Relaxed structures: Zr4N3

In Zr4N3, every Zr atom was replaced by Mo or Hf. Each began in the structure of Zr4N3, and the atoms and the lattice relaxed within its symmetry.

Zr4N3 (C2/m), relaxed in r2SCAN (our DFT code):
{"group": "C2/m", "cell": {"a": 10.788, "b": 3.26, "c": 5.615, "beta": 100.77}, "sites": [["N", "2a", 0, 0, 0], ["N", "4i", 0.2489, 0, 0.7534], ["Zr", "4i", 0.1265, 0.5, 0.8814], ["Zr", "4i", 0.1319, 0, 0.3681]]}

Zr4N3 (C2/m), relaxed in PBEsol (our DFT code):
{"group": "C2/m", "cell": {"a": 10.682, "b": 3.235, "c": 5.58, "beta": 100.58}, "sites": [["N", "2a", 0, 0, 0], ["N", "4i", 0.2489, 0, 0.7515], ["Zr", "4i", 0.127, 0.5, 0.8835], ["Zr", "4i", 0.132, 0, 0.3682]]}

Zr4N3 (C2/m), relaxed in BEEF-vdW (VASP):
{"group": "C2/m", "cell": {"a": 10.81, "b": 3.27, "c": 5.637, "beta": 100.62}, "sites": [["N", "2a", 0, 0, 0], ["N", "4i", 0.2491, 0, 0.7524], ["Zr", "4i", 0.1268, 0.5, 0.8821], ["Zr", "4i", 0.1312, 0, 0.3687]]}

Zr4N3 (C2/m), relaxed in HSE06 (our DFT code):
{"group": "C2/m", "cell": {"a": 10.721, "b": 3.249, "c": 5.591, "beta": 100.82}, "sites": [["N", "2a", 0, 0, 0], ["N", "4i", 0.2483, 0, 0.7522], ["Zr", "4i", 0.1271, 0.5, 0.8826], ["Zr", "4i", 0.1326, 0, 0.3673]]}

Zr4N3 (C2/m), relaxed in HISS (our DFT code):
{"group": "C2/m", "cell": {"a": 10.718, "b": 3.245, "c": 5.577, "beta": 100.97}, "sites": [["N", "2a", 0, 0, 0], ["N", "4i", 0.2479, 0, 0.7529], ["Zr", "4i", 0.1269, 0.5, 0.8813], ["Zr", "4i", 0.1327, 0, 0.367]]}

Mo4N3 (C2/m), unstable to distortion according to a learned potential, relaxed in PBEsol (our DFT code):
{"group": "C2/m", "cell": {"a": 10.061, "b": 2.895, "c": 5.229, "beta": 102.28}, "sites": [["Mo", "4i", 0.1084, 0, 0.3937], ["Mo", "4i", 0.1191, 0.5, 0.8431], ["N", "2a", 0, 0, 0], ["N", "4i", 0.2432, 0.5, 0.2533]]}

Mo4N3 (C2/m), unstable to distortion according to a learned potential, relaxed in BEEF-vdW (VASP):
{"group": "C2/m", "cell": {"a": 10.212, "b": 2.928, "c": 5.294, "beta": 102.33}, "sites": [["Mo", "4i", 0.1073, 0, 0.3947], ["Mo", "4i", 0.1185, 0.5, 0.8413], ["N", "2a", 0, 0, 0], ["N", "4i", 0.2442, 0.5, 0.2543]]}

Mo4N3 (C2/m), unstable to distortion according to a learned potential, relaxed in HISS (our DFT code):
{"group": "C2/m", "cell": {"a": 9.815, "b": 2.975, "c": 5.156, "beta": 100.23}, "sites": [["Mo", "4i", 0.1063, 0, 0.401], ["Mo", "4i", 0.1117, 0.5, 0.8456], ["N", "2a", 0, 0, 0], ["N", "4i", 0.2474, 0.5, 0.2513]]}

Hf4N3 (C2/m), relaxed in BEEF-vdW (VASP):
{"group": "C2/m", "cell": {"a": 10.679, "b": 3.212, "c": 5.539, "beta": 100.72}, "sites": [["Hf", "4i", 0.1256, 0.5, 0.8772], ["Hf", "4i", 0.1293, 0, 0.3707], ["N", "2a", 0, 0, 0], ["N", "4i", 0.2497, 0.5, 0.2448]]}

Hf4N3 (C2/m), relaxed in HSE06 (our DFT code):
{"group": "C2/m", "cell": {"a": 10.637, "b": 3.208, "c": 5.519, "beta": 100.96}, "sites": [["Hf", "4i", 0.1259, 0.5, 0.8776], ["Hf", "4i", 0.1306, 0, 0.3689], ["N", "2a", 0, 0, 0], ["N", "4i", 0.2493, 0, 0.7548]]}

Hf4N3 (C2/m), relaxed in HISS (our DFT code):
{"group": "C2/m", "cell": {"a": 10.634, "b": 3.202, "c": 5.499, "beta": 101.27}, "sites": [["Hf", "4i", 0.1253, 0.5, 0.8752], ["Hf", "4i", 0.1308, 0, 0.3684], ["N", "2a", 0, 0, 0], ["N", "4i", 0.249, 0, 0.7562]]}
